Relaxed structures: In8AlGaP6Sb4

Shear strain was applied to In8AlGaP6Sb4 between [100] and [010]. The strain is the decrease of the right angle between them, in hundredths of a radian. Indices refer to the conventional cell of the ordered crystal (C2). Only the atoms relaxed in the strained cells.

In8AlGaP6Sb4 (C2), +1.5% shear strain between [100] and [010], relaxed in HSE06:
20
Lattice="6.071 0.0455 0.0033 -0.0355 -0.0003 6.0708 -3.1494 -15.2202 -0.0017" pbc="T T T"
Ga 1.419 -13.32 1.519
In -1.606 -10.641 1.524
In 1.446 -7.762 1.525
In 4.492 -4.868 1.526
In 1.508 -1.391 1.535
Sb -0.123 -14.836 3.036
P 2.93 -12.048 3.032
P -0.089 -9.195 3.03
P 2.961 -6.31 3.034
Sb -0.049 -3.141 3.018
Al -1.634 -13.289 4.554
In 1.412 -10.619 4.561
In -1.607 -7.783 4.559
In 1.439 -4.891 4.56
In 4.525 -1.367 4.572
Sb 2.912 -14.815 6.057
P -0.12 -12.07 6.069
P 2.93 -9.173 6.067
P -0.092 -6.332 6.068
Sb 2.969 -3.119 6.055

In8AlGaP6Sb4 (C2), +1.5% shear strain between [100] and [010], relaxed in PBEsol:
20
Lattice="6.0493 0.0454 0 -0.0387 -0.0003 6.0491 -3.1382 -15.1619 0" pbc="T T T"
P -0.077 -12.022 0.005
Ga 1.417 -13.261 1.513
In -1.601 -10.601 1.52
In 1.44 -7.739 1.519
In 4.471 -4.859 1.516
In 1.503 -1.385 1.531
Sb -0.121 -14.771 3.023
P 2.915 -12 3.016
P -0.091 -9.161 3.021
P 2.947 -6.29 3.021
Sb -0.054 -3.13 3.005
Al -1.628 -13.225 4.54
In 1.405 -10.578 4.544
In -1.604 -7.757 4.544
In 1.427 -4.882 4.541
In 4.507 -1.361 4.554
Sb 2.9 -14.751 6.034
P 2.917 -9.139 6.042
P -0.096 -6.313 6.047
Sb 2.952 -3.108 6.028

In8AlGaP6Sb4 (C2), +1.5% shear strain between [100] and [010], relaxed in r2SCAN:
20
Lattice="6.0773 0.0456 0.0029 -0.0359 -0.0003 6.0772 -3.1527 -15.2309 -0.0015" pbc="T T T"
P -0.082 -12.08 0.001
Ga 1.421 -13.327 1.52
In -1.608 -10.65 1.526
In 1.447 -7.771 1.527
In 4.495 -4.875 1.527
In 1.511 -1.389 1.537
Sb -0.121 -14.839 3.038
P 2.932 -12.058 3.034
P -0.09 -9.203 3.034
P 2.963 -6.318 3.037
Sb -0.05 -3.144 3.021
Al -1.635 -13.294 4.559
In 1.413 -10.627 4.565
In -1.609 -7.791 4.564
In 1.438 -4.898 4.564
In 4.531 -1.365 4.577
Sb 2.915 -14.818 6.065
P 2.933 -9.181 6.072
P -0.093 -6.34 6.075
Sb 2.971 -3.121 6.059

In8AlGaP6Sb4 (C2), +3% shear strain between [100] and [010], relaxed in HSE06:
20
Lattice="6.071 0.0911 0.0033 -0.0355 -0.0006 6.0708 -3.2634 -15.243 -0.0018" pbc="T T T"
Ga 1.329 -13.309 1.519
In -1.686 -10.653 1.531
In 1.384 -7.751 1.531
In 4.44 -4.834 1.532
In 1.506 -1.38 1.552
Sb -0.22 -14.835 3.028
P 2.844 -12.026 3.029
P -0.16 -9.195 3.025
P 2.905 -6.287 3.031
Sb -0.08 -3.141 3.001
Al -1.724 -13.301 4.555
In 1.332 -10.607 4.567
In -1.67 -7.795 4.565
In 1.387 -4.879 4.566
In 4.523 -1.334 4.588
Sb 2.816 -14.793 6.048
Sb 2.938 -3.096 6.038
P -0.206 -12.07 6.066
P 2.859 -9.15 6.061
P -0.148 -6.333 6.064

In8AlGaP6Sb4 (C2), +3% shear strain between [100] and [010], relaxed in PBEsol:
20
Lattice="6.0493 0.0907 0 -0.0387 -0.0006 6.0491 -3.2517 -15.1846 0" pbc="T T T"
P -0.16 -12.021 0.003
Ga 1.331 -13.25 1.514
In -1.68 -10.612 1.528
In 1.378 -7.727 1.526
In 4.414 -4.825 1.521
In 1.503 -1.374 1.55
Sb -0.214 -14.77 3.015
P 2.831 -11.978 3.014
P -0.162 -9.16 3.016
P 2.889 -6.267 3.019
Sb -0.088 -3.129 2.985
Al -1.715 -13.236 4.542
In 1.37 -4.871 4.546
In 1.326 -10.567 4.551
In -1.667 -7.769 4.551
In 4.506 -1.327 4.572
Sb 2.806 -14.73 6.026
P 2.847 -9.116 6.037
P -0.154 -6.313 6.045
Sb 2.918 -3.085 6.007

In8AlGaP6Sb4 (C2), +3% shear strain between [100] and [010], relaxed in r2SCAN:
20
Lattice="6.0773 0.0912 0.0029 -0.0359 -0.0006 6.0772 -3.2668 -15.2537 -0.0016" pbc="T T T"
Ga 1.333 -13.315 1.52
In -1.688 -10.661 1.534
In 1.385 -7.76 1.533
In 4.441 -4.841 1.532
In 1.511 -1.378 1.555
Sb -0.216 -14.839 3.03
P 2.846 -12.036 3.032
P -0.161 -9.203 3.029
P 2.906 -6.295 3.034
Sb -0.082 -3.143 3.002
Al -1.725 -13.305 4.56
In 1.332 -10.616 4.572
In -1.672 -7.803 4.57
In 1.384 -4.887 4.569
In 4.53 -1.331 4.594
Sb 2.939 -3.098 6.041
Sb 2.82 -14.797 6.057
P -0.204 -12.08 6.075
P 2.861 -9.159 6.067
P -0.15 -6.341 6.072

In8AlGaP6Sb4 (C2), +4.5% shear strain between [100] and [010], relaxed in HSE06:
20
Lattice="6.071 0.1366 0.0033 -0.0355 -0.0009 6.0708 -3.3773 -15.2658 -0.0018" pbc="T T T"
Ga 1.239 -13.298 1.519
In -1.766 -10.664 1.539
In 1.321 -7.739 1.538
In 4.388 -4.8 1.538
In 1.505 -1.37 1.569
Sb -0.317 -14.835 3.02
P 2.758 -12.003 3.026
P -0.231 -9.195 3.02
P 2.848 -6.264 3.027
Sb -0.112 -3.14 2.984
Al -1.814 -13.312 4.557
In 1.252 -10.596 4.574
In -1.732 -7.807 4.572
In 1.334 -4.868 4.571
In 4.521 -1.299 4.604
Sb 2.72 -14.772 6.041
Sb 2.907 -3.073 6.02
P -0.292 -12.07 6.063
P 2.788 -9.128 6.056
P -0.204 -6.333 6.061

In8AlGaP6Sb4 (C2), +4.5% shear strain between [100] and [010], relaxed in PBEsol:
20
Lattice="6.0493 0.1361 0 -0.0387 -0.0009 6.0491 -3.3653 -15.2072 0" pbc="T T T"
P -0.245 -12.021 0
Ga 1.244 -13.239 1.514
In -1.759 -10.624 1.536
In 1.315 -7.716 1.532
In 4.358 -4.791 1.526
In 1.504 -1.363 1.569
Sb -0.307 -14.77 3.007
P 2.747 -11.956 3.011
P -0.233 -9.16 3.01
P 2.831 -6.245 3.016
Sb -0.121 -3.129 2.965
Al -1.802 -13.248 4.544
In 1.247 -10.556 4.558
In -1.73 -7.781 4.557
In 1.314 -4.86 4.551
In 4.505 -1.294 4.59
Sb 2.713 -14.709 6.018
P 2.776 -9.094 6.031
P -0.212 -6.314 6.042
Sb 2.884 -3.062 5.988

In8AlGaP6Sb4 (C2), +4.5% shear strain between [100] and [010], relaxed in r2SCAN:
20
Lattice="6.0773 0.1367 0.0029 -0.0359 -0.0009 6.0772 -3.3809 -15.2765 -0.0016" pbc="T T T"
Ga 1.244 -13.304 1.519
In -1.768 -10.672 1.541
In 1.322 -7.749 1.539
In 4.387 -4.806 1.537
In 1.511 -1.367 1.573
Sb -0.311 -14.838 3.023
P 2.76 -12.013 3.029
P -0.232 -9.203 3.023
P 2.849 -6.273 3.031
Sb -0.114 -3.143 2.984
Al -1.814 -13.317 4.561
In 1.253 -10.605 4.579
In -1.735 -7.815 4.577
In 1.33 -4.876 4.575
In 4.529 -1.298 4.611
Sb 2.725 -14.775 6.049
Sb 2.907 -3.075 6.022
P -0.29 -12.08 6.072
P 2.79 -9.136 6.062
P -0.207 -6.342 6.069
